Relaxed structures: WMoSi4

Films of WMoSi4 with (010) faces were cut to different thicknesses. Each has the bulk's composition, and bare surfaces. Indices refer to the conventional cell of the ordered crystal (P21/m). On the tetragonal axes of the simpler crystal in which Mo and W aren't told apart, (010) is of the type {110}. The in-plane lattice was held at the bulk's, and all atoms relaxed.

WMoSi4 (P21/m), relaxed in PBE (VASP):
{"group": "P2_1/m", "cell": {"a": 4.547, "b": 4.561, "c": 7.889, "beta": 90.17}, "sites": [["Mo", "2e", 0.3752, 0.25, 0.1247], ["Si", "2e", 0.1225, 0.75, 0.7084], ["Si", "2e", 0.1277, 0.75, 0.0423], ["Si", "2e", 0.373, 0.25, 0.4573], ["Si", "2e", 0.3772, 0.25, 0.7933], ["W", "2e", 0.1251, 0.75, 0.3747]]}

The (010) surface of WMoSi4 (P21/m), 4.6 Å film, relaxed in PBE (VASP):
12
Lattice="7.8887 -0.001 0 -0.0141 4.5465 0 0 0 15.2805" pbc="T T F"
Si 5.655 0.547 6.3
Si 4.284 2.779 6.351
Si 0.392 0.613 6.505
Mo 6.931 2.85 6.549
Si 1.653 2.781 6.565
W 3.058 0.484 6.776
W 4.816 4.062 8.504
Mo 0.943 1.696 8.731
Si 6.222 1.765 8.716
Si 7.483 3.933 8.775
Si 3.591 1.767 8.93
Si 2.219 3.998 8.981

The (010) surface of WMoSi4 (P21/m), 6.8 Å film, relaxed in PBE (VASP):
18
Lattice="7.8887 -0.001 0 -0.0141 4.5465 0 0 0 17.5611" pbc="T T F"
Si 5.572 0.55 6.486
Si 0.339 0.586 6.499
Si 1.625 2.819 6.487
Si 4.277 2.863 6.473
W 2.957 0.568 6.616
Mo 6.895 2.841 6.607
Mo 0.979 1.705 8.781
Si 3.601 1.699 8.781
Si 6.25 1.717 8.781
Si 2.291 3.99 8.781
W 4.918 3.977 8.781
Si 7.541 3.959 8.781
W 2.957 0.568 10.945
Mo 6.895 2.841 10.954
Si 5.572 0.55 11.075
Si 0.339 0.586 11.062
Si 1.625 2.819 11.074
Si 4.277 2.863 11.088

The (010) surface of WMoSi4 (P21/m), 9.1 Å film, relaxed in PBE (VASP):
24
Lattice="7.8887 -0.001 0 -0.0141 4.5465 0 0 0 19.8416" pbc="T T F"
Si 5.563 0.532 6.476
Si 0.352 0.605 6.492
Si 1.617 2.802 6.479
Si 4.283 2.88 6.463
W 2.956 0.566 6.617
Mo 6.897 2.842 6.61
Mo 0.981 1.704 8.804
Si 3.604 1.702 8.765
Si 6.249 1.71 8.758
Si 2.285 3.984 8.771
W 4.918 3.979 8.797
Si 7.547 3.969 8.765
W 2.957 0.567 11.045
Mo 6.894 2.842 11.037
Si 0.327 0.577 11.077
Si 5.589 0.562 11.07
Si 1.626 2.836 11.083
Si 4.271 2.843 11.076
Mo 0.978 1.704 13.232
W 4.919 3.979 13.225
Si 7.523 3.941 13.35
Si 3.591 1.666 13.379
Si 6.258 1.744 13.363
Si 2.311 4.014 13.366
